Crystal record: LiCuAlGaSe4 (I-4)

LiCuAlGaSe4 was modelled from LiCuAl2Se4 (I-42m) by replacing 50% of the Al by Ga in an ordered pattern.

Method
PBEsol: plane-wave DFT (Quantum ESPRESSO), gave the structure
HSE06: hybrid DFT (VASP), relaxed for itself
PBEsol+U: plane-wave DFT (VASP; U = 7 eV on Cu d), relaxed for itself
PET-MAD-S 1.6: machine-learned potential, relaxed for itself

Computing times, on virtual CPUs of a shared Intel Xeon server
Method | k-points | One run
PBEsol (Quantum ESPRESSO) | 6×6×6 | 2.6 min on 6 CPUs
PBEsol+U (VASP) | 6×6×6 | not given
r2SCAN (GPAW) | 6×6×6 | not given
SCAN+rVV10 (VASP) | 6×6×6 | not given
r2SCANh (VASP) | 3×3×3 | not given
HSE06 (VASP) | 3×3×3 | not given
PET-MAD-S 1.6 | n/a | under 1 s on 1 CPU
One run is the wall time to compute the 8-atom cell from scratch, at fixed geometry with those k-points, plus any analysis of its bands, orbitals and charges, which differs between methods. Semilocal runs correct the energies, forces and stresses of r2SCANh (VASP) and HSE06 (VASP) for a coarse k-mesh, and a single run's time leaves them out.

The HSE06 k-mesh is coarse, which can put its gap about 0.05 eV off.

Structure
The crystal is tetragonal, I-4 (No. 82), with a = 5.510 Å, c = 11.520 Å. Its sites are Li 2a (0, 0, 0); Ga 2d (1/2, 0, 1/4); Al 2c (0, 1/2, 1/4); Cu 2b (0, 0, 1/2); Se 8g (0.254, 0.257, 0.1248). Li has 4 Se at 2.45 Å; Al has 4 Se at 2.41 Å; Ga has 4 Se at 2.43 Å.

Properties
Property | Method and value
Band gap (eV) | PBEsol gives 0.86, HSE06 gives 2.03, PBEsol+U gives 1.20
Formation energy (eV/atom) | PBEsol gives −0.726, HSE06 gives −0.919, PET-MAD-S 1.6 gives −0.898
Volume per atom (Å³) | PBEsol gives 21.86, HSE06 gives 22.39, PBEsol+U gives 21.96, PET-MAD-S 1.6 gives 22.29
Bulk modulus (GPa) | PBEsol gives 56, PET-MAD-S 1.6 gives 52
Harmonic-mean electron mass (m_e) | HSE06 gives 0.194, PBEsol+U gives 0.158
Shear modulus (GPa) | PBEsol gives 23, PET-MAD-S 1.6 gives 24
Debye temperature from elasticity (K) | PBEsol gives 269, PET-MAD-S 1.6 gives 274

In PBEsol the gap is direct; the valence edge is mainly Se p and Cu d.

Stability
At 0 K, PBEsol finds no imaginary vibration at the zone centre.